Crystal record: Cu2Sn3ZnO6 (P4mm)

This crystal was modelled from Cd2Sn3ZnO6 (P4mm; itself made from SnO by substitution) by replacing Cd by Cu.

Method
Our DFT code relaxed the cell in r2SCAN+rVV10, with our DFT code's soft PAW datasets, plane waves to 500 eV, Gaussian smearing of 0.1 eV. A copy was also relaxed with rVV10 (our DFT code).

Computing times, on virtual CPUs of a shared Intel Xeon server
Method | k-points | One run
r2SCAN+rVV10 (our DFT code) | 8×8×3 | 2.7 min on 1 CPU
r2SCAN+rVV10 (VASP) | 8×8×3 | not given
rVV10 (our DFT code) | 8×8×3 | 65 s on 1 CPU
r2SCAN (our DFT code) | 8×8×3 | 80 s on 1 CPU
HSE06 (our DFT code) | 4×4×2 | 3.1 min on 1 CPU
One run is the wall time to compute the 12-atom cell from scratch, at fixed geometry with those k-points, plus any analysis of its bands, orbitals and charges, which differs between methods.

A machine-learned potential finds that this structure, once disturbed, distorts and gains at least 30 meV per atom. The density of states is a broadened average over interpolated bands, and can be 20% or more from the value at the Fermi level itself.

Structure
The crystal is tetragonal, P4mm (No. 99), with a = 3.802 Å, c = 11.934 Å. Its sites are O 2c (0, 1/2, 0.0180), 2c (0, 1/2, 0.3766), 2c (0, 1/2, 0.6308); Zn 1b (1/2, 1/2, 0.5756); Cu 1a (0, 0, 0.0483), 1a (0, 0, 0.4041); Sn 1b (1/2, 1/2, 0.2766), 1a (0, 0, 0.7204), 1b (1/2, 1/2, 0.9240).

Properties
Property | Method and value
Formation energy (eV/atom) | r2SCAN+rVV10 gives −1.094, rVV10 gives −1.084
Volume per atom (Å³) | r2SCAN+rVV10 gives 14.38, rVV10 gives 15.44
Density of states within 0.4 eV of E_F (states/eV per atom) | r2SCAN+rVV10 gives 0.23, rVV10 gives 0.31

It has no band gap in r2SCAN+rVV10, and the states at the Fermi level are mainly Cu d and O p. PBEsol+DMFT in the program w2dynamics has no result, as it moved more charge than its fixed density allows.